Orthorhombic Ti2VWSi8 from first principles

Ti2VWSi8 was modelled from TiNbSi4 (F222; itself made from TiSi2 by substitution) by replacing 50% of the Nb by V in an ordered pattern, then replacing Nb by W.

Structure relaxed by r2SCAN in the program VASP. Relaxed separately: PBE (GPAW), the machine-learned potential PET-MAD-S 1.6 and rev-vdW-DF2 (VASP).

Computing times, on virtual CPUs of a shared server
Method | k-points | One run
r2SCAN (VASP) | 7×6×6 | not given
r2SCAN (GPAW) | 7×6×6 | 3.4 min on 8 CPUs
PBE (GPAW) | 7×6×6 | 2.6 min on 4 CPUs
rev-vdW-DF2 (VASP) | 7×6×6 | not given
LAK (VASP) | 7×6×6 | not given
PET-MAD-S 1.6 | n/a | under 1 s on 1 CPU
One run is the wall time to compute the 12-atom cell from scratch, at fixed geometry with those k-points, plus any analysis of its bands, orbitals and charges, which differs between methods.

The density of states is a broadened average over interpolated bands, and can be 20% or more from the value at the Fermi level itself.

The crystal is orthorhombic (C222). Its primitive cell in extended XYZ format, in Å:
12
Lattice="4.6591 0 0 0 4.0796 -4.2377 0 4.0796 4.2377" pbc="T T T"
Si 2.357 2.812 0.021
Si 4.632 6.891 -0.021
Si 2.357 5.348 -0.021
Si 4.632 1.268 0.021
Si 1.165 4.841 -2.119
Si 3.494 4.786 2.119
Si 1.165 3.318 2.119
Si 3.494 3.373 -2.119
Ti 2.315 0 0
Ti 0.015 4.08 0
V 3.494 2.04 2.119
W 1.165 2.04 -2.119

At 0 K, PET-MAD-S 1.6 finds no imaginary vibration in a supercell of 24 atoms.

Method | Formation energy (eV/atom) | Volume per atom (Å³) | Bulk modulus (GPa) | Density of states within 0.4 eV of E_F (states/eV per atom)
r2SCAN | −0.431 | 13.42 | n/a | 0.32
PBE | −0.462 | 13.70 | n/a | 0.37
PET-MAD-S 1.6 | −0.439 | 13.30 | 160 | n/a
rev-vdW-DF2 | −0.456 | 13.58 | n/a | 0.37

It has no band gap in r2SCAN, and the states at the Fermi level are mainly Ti d and V d. Local-orbital PBEsol in the program CP2K disagrees on the formation energy, giving −0.591 eV/atom.